Relaxed structures: Ta3B2As

One point defect at a time was put into Ta3B2As: As-on-B antisite; B-on-As antisite. The perfect cell has 36 atoms. Its lattice was held, and the atoms relaxed.

A neutral As-on-B antisite in Ta3B2As (P63/mmc), 36-atom cell, relaxed in r2SCAN (VASP):
{"group": "P31m", "cell": {"a": 5.799, "c": 17.113}, "sites": [["As", "1a", 0, 0, 0.5824], ["As", "3c", 0, 0.6662, 0.2483], ["As", "3c", 0, 0.6766, 0.7535], ["B", "1a", 0, 0, 0.9254], ["B", "2b", "1/3", "2/3", 0.5735], ["B", "2b", "1/3", "2/3", 0.926], ["B", "3c", 0, 0.3301, 0.42], ["B", "3c", 0, 0.3332, 0.0767], ["Ta", "1a", 0, 0, 0.1433], ["Ta", "1a", 0, 0, 0.3532], ["Ta", "2b", "1/3", "2/3", 0.1434], ["Ta", "2b", "1/3", "2/3", 0.3523], ["Ta", "3c", 0, 0.335, 0.8592], ["Ta", "3c", 0, 0.3746, 0.6482], ["Ta", "3c", 0, 0.6493, 0.4946], ["Ta", "3c", 0, 0.6665, 0.0012]]}

A neutral As-on-B antisite in Ta3B2As (P63/mmc), 36-atom cell, relaxed in PBEsol (GPAW):
{"group": "P31m", "cell": {"a": 5.753, "c": 17.1}, "sites": [["As", "1a", 0, 0, 0.5829], ["As", "3c", 0, 0.6662, 0.2482], ["As", "3c", 0, 0.6783, 0.7536], ["B", "1a", 0, 0, 0.9259], ["B", "2b", "1/3", "2/3", 0.5727], ["B", "2b", "1/3", "2/3", 0.9266], ["B", "3c", 0, 0.33, 0.4203], ["B", "3c", 0, 0.3333, 0.0762], ["Ta", "1a", 0, 0, 0.1433], ["Ta", "1a", 0, 0, 0.353], ["Ta", "2b", "1/3", "2/3", 0.1435], ["Ta", "2b", "1/3", "2/3", 0.3523], ["Ta", "3c", 0, 0.3355, 0.8593], ["Ta", "3c", 0, 0.3762, 0.6482], ["Ta", "3c", 0, 0.6506, 0.4943], ["Ta", "3c", 0, 0.6667, 0.0013]]}

A neutral B-on-As antisite in Ta3B2As (P63/mmc), 36-atom cell, relaxed in r2SCAN (VASP):
{"group": "P-62m", "cell": {"a": 5.799, "c": 17.113}, "sites": [["As", "1b", 0, 0, 0.5], ["As", "2c", "1/3", "2/3", 0], ["As", "2d", "1/3", "2/3", 0.5], ["B", "1a", 0, 0, 0], ["B", "6i", 0, 0.3334, 0.3234], ["B", "6i", 0, 0.6616, 0.1691], ["Ta", "2e", 0, 0, 0.247], ["Ta", "4h", "1/3", "2/3", 0.2466], ["Ta", "6i", 0, 0.3183, 0.0996], ["Ta", "6i", 0, 0.6667, 0.3925]]}

A neutral B-on-As antisite in Ta3B2As (P63/mmc), 36-atom cell, relaxed in PBEsol (GPAW):
{"group": "P-62m", "cell": {"a": 5.753, "c": 17.1}, "sites": [["As", "1b", 0, 0, 0.5], ["As", "2c", "1/3", "2/3", 0], ["As", "2d", "1/3", "2/3", 0.5], ["B", "1a", 0, 0, 0], ["B", "6i", 0, 0.3334, 0.323], ["B", "6i", 0, 0.6614, 0.1696], ["Ta", "2e", 0, 0, 0.2469], ["Ta", "4h", "1/3", "2/3", 0.2467], ["Ta", "6i", 0, 0.319, 0.0998], ["Ta", "6i", 0, 0.6667, 0.3924]]}
